Relaxed structures: Tl2TeCl6

Biaxial strain was applied to Tl2TeCl6 in the (001) plane. Positive strain is tensile. The atoms and the rest of the lattice relaxed, so that the only stress is the imposed one.

Tl2TeCl6 (Fm-3m), unstable to distortion according to a learned potential, relaxed in LDA (GPAW):
{"group": "Fm-3m", "cell": {"a": 9.708}, "sites": [["Cl", "24e", 0, 0, 0.2581], ["Te", "4a", 0, 0, 0], ["Tl", "8c", 0.25, 0.25, 0.25]]}

Tl2TeCl6 (Fm-3m), -0.75% biaxial strain in the (001) plane, relaxed in LDA (GPAW):
{"group": "I4/mmm", "cell": {"a": 6.813, "c": 9.79}, "sites": [["Cl", "4e", 0, 0, 0.2563], ["Cl", "8h", 0.2404, 0.2404, 0.5], ["Te", "2a", 0, 0, 0], ["Tl", "4d", 0, 0.5, 0.25]]}

Tl2TeCl6 (Fm-3m), +0.75% biaxial strain in the (001) plane, relaxed in LDA (GPAW):
{"group": "I4/mmm", "cell": {"a": 6.916, "c": 9.626}, "sites": [["Cl", "4e", 0, 0, 0.26], ["Cl", "8h", 0.2434, 0.2434, 0.5], ["Te", "2a", 0, 0, 0], ["Tl", "4d", 0, 0.5, 0.25]]}

Tl2TeCl6 (Fm-3m), +1.5% biaxial strain in the (001) plane, relaxed in LDA (GPAW):
{"group": "I4/mmm", "cell": {"a": 6.967, "c": 9.539}, "sites": [["Cl", "4e", 0, 0, 0.2621], ["Cl", "8h", 0.245, 0.245, 0.5], ["Te", "2a", 0, 0, 0], ["Tl", "4d", 0, 0.5, 0.25]]}

Tl2TeCl6 (Fm-3m), +1.5% biaxial strain in the (001) plane, other dimensions held, relaxed in LDA (GPAW):
{"group": "I4/mmm", "cell": {"a": 6.967, "c": 9.708}, "sites": [["Cl", "4e", 0, 0, 0.2584], ["Cl", "8h", 0.2448, 0.2448, 0.5], ["Te", "2a", 0, 0, 0], ["Tl", "4d", 0, 0.5, 0.25]]}
